Relaxed structures: Cu2SnS3

In Cu2SnS3, a fraction x of the Sn atoms was replaced by Zr. Every composition used one cell of 12 atoms with 2 of these sites, and the atoms and the lattice relaxed.

Cu2SnS3 (Cm), relaxed in r2SCAN (VASP):
{"group": "Cm", "cell": {"a": 6.633, "b": 11.488, "c": 3.876, "beta": 125.75}, "sites": [["Cu", "4b", 0.4999, 0.1711, 0.9999], ["S", "2a", 0.2668, 0, 0.7667], ["S", "4b", 0.2265, 0.3239, 0.7265], ["Sn", "2a", 0.47, 0.5, 0.9699]]}

Cu2SnS3 (started in Cm), relaxed in PBEsol (GPAW) (doubtful: it relaxed to a cell whose proportions differ from the given one's by over 8%):
{"group": "Imm2", "cell": {"a": 3.858, "b": 11.43, "c": 5.346}, "sites": [["Cu", "4d", 0, 0.1704, 0.0001], ["S", "2a", 0, 0, 0.2287], ["S", "4d", 0, 0.3223, 0.2758], ["Sn", "2b", 0, 0.5, 0.0301]]}

Cu2ZrS3 (Cm), relaxed in r2SCAN (VASP):
{"group": "Cm", "cell": {"a": 6.186, "b": 10.724, "c": 3.437, "beta": 111.64}, "sites": [["Cu", "4b", 0.0127, 0.3358, 0.0798], ["S", "2a", 0.2435, 0.5, 0.0979], ["S", "4b", 0.2333, 0.1632, 0.3744], ["Zr", "2a", 0.0751, 0, 0.8043]]}

Cu2ZrS3 (Cm), relaxed in PBEsol (GPAW):
{"group": "Cm", "cell": {"a": 6.132, "b": 10.607, "c": 3.41, "beta": 111.71}, "sites": [["Cu", "4b", 0.0103, 0.3362, 0.0761], ["S", "2a", 0.2452, 0.5, 0.0968], ["S", "4b", 0.2334, 0.1643, 0.3775], ["Zr", "2a", 0.0779, 0, 0.8066]]}
